Crystal record: ZnSnGe2O4 (I4mm)

This crystal was derived from MgSnGe2O4 (Cm; itself made from SnO by substitution) by replacing Mg by Zn.

Method
Structure relaxed by rev-vdW-DF2 in the program VASP. Also run on that structure: the hybrid HSE06 (VASP).

Computing times, on virtual CPUs of a shared server
Method | k-points | One run
rev-vdW-DF2 (VASP) | 7×7×7 | 2.9 min on 6 CPUs
r2SCAN+rVV10 (VASP) | 7×7×7 | 12 min on 2 CPUs
HSE06 (VASP) | 4×4×4 | 6.6 min on 6 CPUs
One run is the wall time to compute the 8-atom cell from scratch, at fixed geometry with those k-points, plus any analysis of its bands, orbitals and charges, which differs between methods.

A machine-learned potential finds that this structure, once disturbed, distorts and gains at least 76 meV per atom. The HSE06 k-mesh misses a band edge, which was reached by a step of 0.39 eV along the rev-vdW-DF2 bands.

Structure
The crystal is tetragonal, I4mm (No. 107), with a = 3.701 Å, c = 17.405 Å. Its sites are O 4b (0, 1/2, 0.1170), 4b (0, 1/2, 0.3768); Zn 2a (0, 0, 0.4252); Ge 2a (0, 0, 0.5672), 2a (0, 0, 0.8258); Sn 2a (0, 0, 0.1943). Zn has 1 Ge at 2.47 and 4 O at 2.03 Å; Sn has 4 O at 2.29 Å.

Properties
Method | Band gap (eV) | Formation energy (eV/atom) | Volume per atom (Å³)
rev-vdW-DF2 | 0.78 | −1.306 | 14.90
HSE06 | 1.42 | n/a | n/a

In rev-vdW-DF2 the gap is indirect; the valence edge is mainly O p and Ge s; the conduction edge is mainly Ge p and O p.

Stability
At 0 K, local-orbital LDA in the program CP2K finds no imaginary vibration at the zone centre.